Relaxed structures from a DFT study of Cl on C's site in C (Fd-3m)

They can include metastable forms and reference structures, such as a clean host or a free molecule. Learned potentials proposed many of the starting structures, and made any amorphous part.

A periodic cell (C127Cl, charge +2, atomic moments summing to 0.6 μB), relaxed in r2SCAN:
128
Lattice="7.1195 -7.1195 0 7.1195 0 7.1195 0 -7.1195 7.1195" pbc="T T T"
C 4.868 -3.975 1.344
C 3.135 -2.244 1.344
C 6.533 -5.581 1.491
C 1.498 -0.583 1.471
C 3.991 -4.888 2.23
C 2.224 -3.123 2.23
C 7.576 -8.485 2.261
C 5.753 -6.646 2.257
C 6.681 -7.55 3.122
C 4.869 -5.771 3.142
C 8.452 -5.777 3.128
C 3.112 -4.003 3.117
C 6.668 -3.973 3.144
C 1.344 -2.246 3.142
C 4.891 -2.222 3.118
C 3.133 -0.449 3.138
C 7.558 -10.237 4.013
C 9.343 -8.454 4.018
C 5.782 -8.448 4.004
C 3.994 -6.671 4.014
C 7.564 -6.668 4.013
C 2.221 -4.89 4.002
C 5.778 -4.887 4.018
C 3.998 -3.114 4.01
C 6.674 -9.337 4.896
C 4.895 -7.558 4.896
C 8.453 -7.56 4.902
C 3.118 -5.776 4.891
C 6.673 -5.78 4.901
C 10.232 -5.78 4.897
C 1.338 -3.993 4.889
C 4.892 -4.002 4.899
C 8.452 -4.002 4.897
C 3.112 -2.221 4.899
C 6.668 -2.247 4.871
C 4.871 -0.448 4.874
C 7.548 -11.995 5.772
C 5.779 -10.223 5.783
C 9.341 -10.226 5.786
C 4.006 -8.45 5.783
C 11.111 -8.453 5.785
C 7.56 -8.448 5.788
C 2.231 -6.678 5.774
C 5.782 -6.67 5.788
C 9.341 -6.669 5.788
C 4.004 -4.89 5.787
C 7.561 -4.892 5.788
C 5.777 -3.122 5.784
C 6.545 -0.591 6.491
C 1.426 -5.677 6.574
C 6.67 -11.104 6.68
C 4.894 -9.337 6.677
C 8.453 -9.336 6.676
C 3.124 -7.561 6.68
C 6.674 -7.558 6.676
C 10.229 -7.56 6.676
C 4.895 -5.78 6.676
C 8.453 -5.781 6.676
C 12.006 -5.779 6.676
C 3.118 -3.994 6.672
C 6.673 -4.006 6.675
C 10.232 -4.002 6.676
C 4.869 -2.246 6.668
C 8.454 -2.235 6.673
C 12.871 -8.484 7.545
C 5.75 -11.965 7.571
C 9.35 -11.996 7.574
C 4 -10.229 7.564
C 7.559 -10.218 7.567
C 11.113 -10.238 7.567
C 2.262 -8.485 7.568
C 5.783 -8.447 7.565
C 9.34 -8.448 7.566
C 4.009 -6.672 7.567
C 7.562 -6.669 7.565
C 11.117 -6.666 7.563
C 5.781 -4.892 7.566
C 9.341 -4.893 7.565
C 7.564 -3.119 7.563
Cl 7.481 -13.887 7.653
C 12.012 -7.549 8.445
C 6.681 -2.228 8.447
C 8.448 -11.103 8.458
C 6.671 -9.333 8.458
C 10.235 -9.336 8.453
C 4.897 -7.562 8.457
C 8.453 -7.558 8.454
C 3.123 -5.785 8.456
C 6.673 -5.781 8.454
C 10.229 -5.78 8.456
C 4.895 -4.001 8.454
C 8.454 -4.007 8.456
C 11.125 -12.008 9.346
C 9.344 -10.222 9.346
C 12.901 -10.229 9.344
C 4.011 -8.455 9.35
C 7.562 -8.446 9.343
C 11.125 -8.448 9.343
C 5.782 -6.669 9.343
C 9.34 -6.67 9.344
C 7.561 -4.893 9.344
C 9.378 -13.792 9.377
C 7.558 -11.959 9.384
C 5.777 -10.218 9.351
C 10.234 -11.118 10.233
C 8.452 -9.337 10.233
C 12.014 -9.338 10.233
C 6.67 -7.561 10.23
C 10.234 -7.557 10.232
C 4.894 -5.781 10.233
C 8.453 -5.78 10.232
C 6.674 -4.001 10.232
C 11.12 -13.788 11.125
C 9.345 -12.006 11.128
C 12.899 -12.007 11.12
C 7.562 -10.229 11.126
C 11.12 -10.229 11.125
C 5.778 -8.455 11.115
C 9.344 -8.45 11.118
C 7.56 -6.671 11.115
C 12.014 -11.118 12.013
C 10.234 -9.337 12.013
C 8.449 -7.562 11.999
C 6.671 -5.784 12.001
C 12.873 -13.793 12.866
C 11.12 -12.006 12.902
C 9.345 -10.234 12.9
C 7.56 -8.489 12.856

A periodic cell (C279Cl, charge +3), relaxed in r2SCAN:
280
Lattice="0 -7.1195 10.6792 -7.1195 -10.6792 0 10.6792 0 -7.1195" pbc="T T T"
Cl 4.011 -10.235 -6.674
C 9.312 -1.367 -6.673
C 4.892 -7.549 -5.787
C 6.675 -5.781 -5.785
C 8.452 -4.008 -5.785
C 8.438 -0.443 -5.787
C 2.967 -9.197 -5.637
C 2.193 -10.236 -4.862
C 4.006 -8.423 -4.863
C 5.787 -6.67 -4.892
C 7.564 -4.895 -4.893
C 5.783 -3.116 -4.893
C 9.341 -3.121 -4.891
C 7.559 -1.339 -4.891
C 3.117 -11.122 -3.988
C 1.309 -9.33 -3.978
C 4.891 -9.346 -3.989
C 6.674 -7.564 -4.005
C 3.101 -7.537 -3.978
C 4.894 -5.78 -4.003
C 6.674 -4.004 -4.004
C 4.894 -2.225 -4.004
C 8.454 -2.226 -4.004
C 6.671 -0.445 -4.003
C 2.221 -12.017 -3.109
C 0.436 -10.236 -3.105
C 4.005 -10.234 -3.103
C 5.786 -8.451 -3.111
C 2.219 -8.448 -3.099
C 0.444 -6.671 -3.111
C 4.007 -6.664 -3.104
C 7.564 -6.674 -3.116
C 2.226 -4.891 -3.113
C 5.785 -4.893 -3.114
C 4.006 -3.114 -3.114
C 7.564 -3.116 -3.114
C 5.785 -1.337 -3.114
C 3.115 -12.906 -2.221
C -2.221 -11.124 -2.225
C 1.333 -11.124 -2.22
C 4.896 -11.126 -2.217
C -0.447 -9.341 -2.22
C 3.112 -9.342 -2.216
C 1.331 -7.559 -2.216
C 4.893 -7.562 -2.221
C -0.444 -5.782 -2.224
C 3.112 -5.779 -2.219
C 6.674 -5.785 -2.226
C 1.335 -4.006 -2.225
C 4.895 -4.004 -2.225
C 8.454 -4.005 -2.225
C 3.116 -2.224 -2.224
C 6.675 -2.225 -2.224
C 2.223 -13.795 -1.335
C 0.444 -12.015 -1.333
C 4.004 -12.014 -1.333
C -1.332 -10.234 -1.334
C 2.223 -10.234 -1.331
C 5.785 -10.233 -1.333
C 0.444 -8.453 -1.33
C 4.003 -8.453 -1.331
C 7.563 -8.454 -1.339
C -3.099 -8.448 -1.341
C -1.331 -6.672 -1.335
C 2.224 -6.672 -1.33
C 5.784 -6.673 -1.335
C 0.447 -4.896 -1.334
C 4.006 -4.894 -1.334
C 7.563 -4.894 -1.337
C 2.228 -3.118 -1.336
C 5.787 -3.116 -1.335
C 4.01 -1.338 -1.336
C 6.669 -7.567 -0.45
C -3.978 -7.537 -0.459
C 8.452 -5.786 -0.451
C 3.115 -14.683 -0.449
C 1.335 -12.904 -0.445
C 4.897 -12.9 -0.449
C -3.989 -11.121 -0.442
C -0.443 -11.124 -0.443
C 3.114 -11.123 -0.444
C -2.216 -9.342 -0.446
C 1.334 -9.343 -0.442
C 4.892 -9.344 -0.445
C -0.443 -7.562 -0.443
C 3.114 -7.563 -0.442
C -2.221 -5.781 -0.447
C 1.335 -5.784 -0.442
C 4.894 -5.785 -0.445
C -0.446 -4.012 -0.446
C 3.117 -4.009 -0.444
C 6.676 -4.005 -0.446
C 1.333 -2.239 -0.442
C 4.9 -2.227 -0.444
C 0.446 -13.794 0.444
C 4.002 -13.784 0.435
C -1.33 -12.016 0.446
C 2.224 -12.013 0.444
C 5.785 -12.011 0.442
C -3.102 -10.234 0.445
C 0.446 -10.234 0.446
C 4.003 -10.233 0.445
C -1.331 -8.453 0.446
C 2.225 -8.454 0.447
C 5.78 -8.455 0.443
C -4.862 -8.422 0.446
C -3.104 -6.664 0.448
C 0.446 -6.675 0.447
C 4.005 -6.675 0.446
C 7.554 -6.673 0.434
C -1.334 -4.896 0.446
C 2.227 -4.898 0.447
C 5.786 -4.896 0.443
C 9.341 -4.892 0.439
C 0.446 -3.126 0.446
C 4.016 -3.126 0.442
C 2.259 -1.368 0.444
C 1.335 -14.683 1.334
C -3.976 -12.932 1.349
C -0.442 -12.905 1.335
C 3.114 -12.899 1.333
C -2.216 -11.126 1.337
C 1.336 -11.124 1.335
C 4.893 -11.123 1.333
C -3.989 -9.347 1.332
C -0.443 -9.344 1.336
C 3.114 -9.344 1.335
C 6.667 -9.348 1.33
C -2.22 -7.563 1.335
C 1.336 -7.565 1.336
C 4.892 -7.566 1.334
C 8.428 -7.578 1.308
C -0.444 -5.786 1.336
C 3.116 -5.787 1.336
C 6.671 -5.786 1.333
C 10.237 -5.787 1.318
C 1.338 -4.013 1.338
C 4.901 -4.011 1.337
C -0.443 -2.241 1.333
C -5.634 -11.275 1.486
C 4.002 -15.541 2.191
C -1.331 -13.796 2.224
C 2.222 -13.789 2.221
C -3.098 -12.021 2.231
C 0.445 -12.013 2.224
C 4.004 -12.011 2.223
C -1.33 -10.234 2.226
C 2.225 -10.233 2.224
C 5.78 -10.235 2.223
C -3.11 -8.452 2.227
C 0.446 -8.454 2.225
C 4.003 -8.455 2.224
C 7.549 -8.46 2.218
C -1.333 -6.674 2.226
C 2.226 -6.676 2.226
C 5.782 -6.676 2.223
C 9.312 -6.673 2.192
C 0.446 -4.899 2.227
C 4.008 -4.9 2.226
C 7.561 -4.893 2.22
C 2.232 -3.131 2.232
C -6.676 -12.048 2.259
C -4.862 -10.232 2.258
C 1.319 -16.466 3.117
C -0.446 -14.684 3.115
C 3.117 -14.667 3.117
C -5.77 -12.931 3.142
C -2.216 -12.909 3.12
C 1.334 -12.899 3.115
C 4.896 -12.896 3.112
C -3.977 -11.138 3.141
C -0.442 -11.123 3.116
C 3.114 -11.122 3.114
C 6.67 -11.126 3.112
C 8.428 -9.37 3.101
C -2.22 -9.344 3.115
C 1.336 -9.344 3.114
C 4.892 -9.345 3.114
C -0.444 -7.565 3.114
C 3.115 -7.565 3.114
C 6.666 -7.567 3.113
C -2.225 -5.785 3.115
C 1.336 -5.788 3.116
C 4.895 -5.787 3.115
C -0.445 -4.01 3.117
C 3.121 -4.013 3.119
C -1.336 -15.574 4.004
C 2.193 -15.542 4.002
C -3.111 -13.798 4.007
C 0.437 -13.784 4.002
C 4.005 -13.782 4.004
C -4.888 -12.02 4.019
C -1.331 -12.014 4.006
C 2.224 -12.01 4.004
C 5.784 -12.011 4.004
C -3.104 -10.231 4.014
C 0.447 -10.233 4.004
C 4.003 -10.234 4.004
C 7.554 -10.243 4.007
C -1.333 -8.454 4.004
C 2.225 -8.455 4.004
C 5.781 -8.457 4.004
C 0.445 -6.676 4.004
C 4.005 -6.677 4.004
C 7.554 -6.675 4.005
C -1.336 -4.896 4.006
C 2.227 -4.9 4.006
C 0.443 -3.126 4.014
C -0.452 -16.463 4.896
C -2.222 -14.685 4.895
C 1.31 -14.657 4.908
C -3.998 -12.908 4.9
C -0.447 -12.899 4.897
C 3.113 -12.895 4.896
C -2.22 -11.127 4.897
C 1.335 -11.121 4.894
C 4.893 -11.122 4.894
C -4.005 -9.344 4.896
C -0.444 -9.345 4.892
C 3.115 -9.344 4.894
C 6.669 -9.346 4.895
C -2.226 -7.564 4.891
C 1.336 -7.565 4.892
C 4.893 -7.565 4.894
C -0.445 -5.786 4.893
C 3.117 -5.787 4.894
C 1.339 -4.01 4.897
C -3.112 -15.574 5.781
C 0.431 -15.568 5.79
C -4.892 -13.794 5.784
C -1.336 -13.792 5.785
C 2.22 -13.778 5.791
C -3.112 -12.014 5.786
C 0.445 -12.011 5.784
C 4.005 -12.01 5.786
C -1.334 -10.235 5.782
C 2.226 -10.234 5.783
C 0.446 -8.456 5.78
C 4.006 -8.456 5.783
C -1.337 -6.675 5.78
C 2.227 -6.676 5.781
C 5.783 -6.676 5.784
C 0.445 -4.896 5.782
C -2.221 -16.461 6.671
C -3.998 -14.681 6.668
C -0.449 -14.678 6.678
C -2.222 -12.902 6.673
C 1.331 -12.896 6.679
C -4.005 -11.124 6.673
C -0.447 -11.126 6.67
C 3.115 -11.121 6.676
C -2.229 -9.348 6.667
C 1.335 -9.345 6.67
C -0.446 -7.566 6.665
C 3.116 -7.565 6.67
C 1.337 -5.784 6.666
C -4.888 -15.568 7.549
C -1.341 -8.46 7.548
C -3.104 -17.357 7.554
C -1.333 -15.571 7.565
C -3.111 -13.791 7.561
C -1.334 -12.015 7.563
C -3.118 -10.236 7.561
C 0.448 -10.243 7.554
C 2.228 -8.457 7.56
C 0.446 -6.675 7.552
C -3.977 -16.45 8.427
C -5.77 -14.657 8.427
C -4.001 -12.897 8.449
C -2.228 -11.129 8.449
C -0.458 -9.369 8.428
C 1.332 -7.562 8.438
C -2.218 -14.678 8.451
C -4.861 -17.355 9.311
C -4.889 -13.778 9.338
C -3.114 -12.013 9.342
C -1.34 -10.248 9.339
C 0.447 -8.485 9.313
C -5.634 -16.312 10.082
C -0.593 -7.711 10.086

A periodic cell (C279Cl, charge +1), relaxed in r2SCAN:
280
Lattice="0 -7.1195 10.6792 -7.1195 -10.6792 0 10.6792 0 -7.1195" pbc="T T T"
C 9.301 -1.379 -6.71
Cl 3.811 -10.428 -6.481
C 4.892 -7.55 -5.785
C 6.675 -5.781 -5.785
C 8.454 -4.006 -5.787
C 8.447 -0.434 -5.796
C 2.975 -9.143 -5.643
C 2.181 -10.198 -4.851
C 4 -8.401 -4.861
C 5.786 -6.668 -4.894
C 7.565 -4.893 -4.894
C 5.784 -3.113 -4.895
C 9.348 -3.115 -4.897
C 7.565 -1.332 -4.898
C 3.125 -11.113 -3.998
C 1.3 -9.33 -3.97
C 4.894 -9.342 -3.994
C 6.674 -7.563 -4.006
C 3.108 -7.531 -3.972
C 4.894 -5.777 -4.002
C 6.676 -4.001 -4.006
C 4.895 -2.224 -4.005
C 8.459 -2.22 -4.01
C 6.673 -0.443 -4.004
C 2.228 -12.011 -3.115
C 0.43 -10.231 -3.099
C 4.007 -10.23 -3.106
C 5.785 -8.451 -3.112
C 2.216 -8.443 -3.096
C 0.442 -6.671 -3.111
C 4.002 -6.657 -3.099
C 7.564 -6.674 -3.116
C 2.224 -4.89 -3.11
C 5.786 -4.891 -3.115
C 4.005 -3.113 -3.114
C 7.567 -3.112 -3.118
C 5.786 -1.335 -3.115
C 3.117 -12.905 -2.223
C -2.221 -11.124 -2.226
C 1.334 -11.121 -2.222
C 4.898 -11.125 -2.219
C -0.453 -9.342 -2.215
C 3.112 -9.339 -2.218
C 1.33 -7.558 -2.214
C 4.891 -7.56 -2.223
C -0.447 -5.785 -2.223
C 3.114 -5.775 -2.215
C 6.674 -5.783 -2.227
C 1.334 -4.007 -2.225
C 4.896 -4.002 -2.224
C 8.456 -4.003 -2.228
C 3.116 -2.224 -2.224
C 6.678 -2.223 -2.226
C 2.224 -13.793 -1.336
C 0.446 -12.014 -1.334
C 4.005 -12.013 -1.334
C -1.336 -10.234 -1.33
C 2.223 -10.233 -1.331
C 5.784 -10.234 -1.332
C -3.111 -8.453 -1.334
C 0.441 -8.452 -1.328
C 4.002 -8.452 -1.332
C 7.56 -8.455 -1.339
C -1.335 -6.674 -1.333
C 2.224 -6.67 -1.328
C 5.781 -6.673 -1.339
C 0.445 -4.897 -1.334
C 4.006 -4.891 -1.331
C 7.565 -4.893 -1.339
C 2.228 -3.118 -1.335
C 5.788 -3.114 -1.336
C 4.011 -1.336 -1.336
C 6.665 -7.565 -0.454
C 8.452 -5.785 -0.452
C 3.115 -14.683 -0.449
C 1.335 -12.904 -0.445
C 4.894 -12.902 -0.447
C -3.991 -11.123 -0.443
C -0.443 -11.124 -0.443
C 3.113 -11.124 -0.444
C -2.222 -9.343 -0.442
C 1.334 -9.342 -0.442
C 4.891 -9.344 -0.445
C -0.446 -7.563 -0.441
C 3.113 -7.563 -0.442
C -3.992 -7.55 -0.444
C -2.223 -5.782 -0.445
C 1.335 -5.784 -0.441
C 4.894 -5.785 -0.444
C -0.446 -4.01 -0.448
C 3.119 -4.007 -0.442
C 6.677 -4.005 -0.446
C 1.337 -2.236 -0.445
C 4.902 -2.227 -0.444
C 0.447 -13.795 0.444
C 4.003 -13.788 0.438
C -1.33 -12.016 0.446
C 2.223 -12.013 0.445
C 5.782 -12.014 0.445
C -3.107 -10.235 0.448
C 0.446 -10.233 0.446
C 4.002 -10.234 0.444
C -1.334 -8.454 0.448
C 2.224 -8.454 0.447
C 5.778 -8.456 0.441
C -4.886 -8.444 0.442
C -3.109 -6.667 0.446
C 0.445 -6.674 0.448
C 4.004 -6.675 0.446
C 7.55 -6.677 0.428
C -1.334 -4.896 0.445
C 2.228 -4.897 0.448
C 5.789 -4.899 0.444
C 9.344 -4.893 0.439
C 0.449 -3.124 0.443
C 4.022 -3.13 0.448
C 2.277 -1.369 0.448
C 1.336 -14.684 1.334
C -3.971 -12.936 1.342
C -0.442 -12.906 1.336
C 3.113 -12.9 1.333
C -2.217 -11.127 1.339
C 1.334 -11.123 1.335
C 4.89 -11.125 1.333
C -3.993 -9.345 1.335
C -0.443 -9.344 1.336
C 3.113 -9.344 1.335
C 6.664 -9.349 1.328
C -2.222 -7.562 1.336
C 1.335 -7.564 1.336
C 4.892 -7.566 1.333
C 8.423 -7.572 1.303
C -0.445 -5.786 1.337
C 3.116 -5.787 1.337
C 6.673 -5.788 1.331
C 10.235 -5.787 1.321
C 1.34 -4.012 1.338
C 4.905 -4.014 1.336
C -0.434 -2.232 1.325
C -5.589 -11.263 1.472
C 4.007 -15.564 2.215
C -1.33 -13.798 2.226
C 2.224 -13.789 2.222
C -3.097 -12.023 2.234
C 0.446 -12.013 2.224
C 4.002 -12.013 2.224
C -1.331 -10.234 2.227
C 2.224 -10.233 2.225
C 5.778 -10.238 2.222
C -3.11 -8.452 2.226
C 0.446 -8.454 2.226
C 4.003 -8.455 2.224
C 7.547 -8.463 2.213
C -1.334 -6.674 2.227
C 2.225 -6.676 2.226
C 5.782 -6.677 2.222
C 9.312 -6.678 2.173
C 0.446 -4.898 2.226
C 4.009 -4.901 2.226
C 7.563 -4.894 2.222
C 2.236 -3.133 2.234
C -6.639 -12.058 2.269
C -4.844 -10.237 2.259
C 1.324 -16.464 3.114
C -0.447 -14.684 3.115
C 3.114 -14.671 3.116
C -5.771 -12.939 3.149
C -2.216 -12.909 3.12
C 1.332 -12.899 3.115
C 4.892 -12.901 3.114
C -3.974 -11.131 3.146
C -0.443 -11.124 3.116
C 3.113 -11.122 3.114
C 6.665 -11.132 3.113
C 8.42 -9.379 3.101
C -2.221 -9.344 3.117
C 1.335 -9.344 3.115
C 4.892 -9.345 3.113
C -0.444 -7.564 3.115
C 3.114 -7.565 3.115
C 6.668 -7.567 3.11
C -2.225 -5.784 3.114
C 1.336 -5.787 3.116
C 4.895 -5.788 3.115
C -0.443 -4.008 3.116
C 3.121 -4.015 3.12
C -1.338 -15.574 4.004
C 2.191 -15.522 4.008
C -3.111 -13.798 4.008
C 0.43 -13.78 4.005
C 4.002 -13.785 4.005
C -4.885 -12.022 4.022
C -1.334 -12.012 4.008
C 2.223 -12.01 4.005
C 5.78 -12.015 4.004
C -3.101 -10.234 4.019
C 0.445 -10.234 4.004
C 4.003 -10.234 4.004
C 7.549 -10.249 4.001
C -1.334 -8.454 4.004
C 2.225 -8.455 4.004
C 5.781 -8.456 4.003
C 0.446 -6.676 4.004
C 4.005 -6.677 4.005
C 7.555 -6.672 4.001
C -1.335 -4.895 4.003
C 2.227 -4.901 4.008
C 0.448 -3.13 4.02
C -0.451 -16.46 4.896
C -2.225 -14.686 4.897
C 1.303 -14.652 4.902
C -3.999 -12.909 4.904
C -0.453 -12.899 4.895
C 3.111 -12.895 4.898
C -2.219 -11.125 4.901
C 1.334 -11.122 4.895
C 4.893 -11.122 4.894
C -4.005 -9.344 4.897
C -0.445 -9.345 4.893
C 3.114 -9.345 4.893
C 6.671 -9.345 4.892
C -2.227 -7.565 4.892
C 1.335 -7.566 4.893
C 4.893 -7.566 4.894
C -0.445 -5.786 4.893
C 3.116 -5.789 4.895
C 1.336 -4.014 4.903
C -3.115 -15.576 5.785
C 0.427 -15.563 5.793
C -4.894 -13.798 5.788
C -1.34 -13.792 5.787
C 2.216 -13.775 5.794
C -3.113 -12.016 5.79
C 0.442 -12.014 5.783
C 4.004 -12.008 5.787
C -1.333 -10.237 5.784
C 2.225 -10.233 5.784
C 0.445 -8.456 5.78
C 4.005 -8.456 5.784
C -1.337 -6.676 5.779
C 2.226 -6.677 5.783
C 5.783 -6.675 5.783
C 0.446 -4.9 5.786
C -2.223 -16.464 6.673
C -4.004 -14.686 6.675
C -0.454 -14.678 6.68
C -2.228 -12.906 6.677
C 1.33 -12.895 6.68
C -4.007 -11.126 6.675
C -0.446 -11.131 6.669
C 3.114 -11.121 6.676
C -2.23 -9.349 6.666
C 1.334 -9.346 6.67
C -0.448 -7.568 6.666
C 3.117 -7.565 6.671
C 1.336 -5.787 6.672
C -1.343 -8.464 7.546
C -3.108 -17.355 7.558
C -4.893 -15.575 7.561
C -1.339 -15.572 7.569
C -3.117 -13.796 7.567
C -1.337 -12.019 7.563
C -3.119 -10.238 7.561
C 0.444 -10.249 7.55
C 2.228 -8.456 7.56
C 0.444 -6.678 7.556
C -3.991 -16.465 8.442
C -5.786 -14.671 8.44
C -2.23 -11.133 8.449
C -0.452 -9.377 8.423
C 1.334 -7.565 8.442
C -2.225 -14.683 8.457
C -4.007 -12.904 8.453
C -4.885 -17.351 9.335
C -4.896 -13.79 9.343
C -3.119 -12.018 9.343
C -1.343 -10.252 9.334
C 0.442 -8.489 9.293
C -0.582 -7.705 10.036
C -5.692 -16.369 10.141
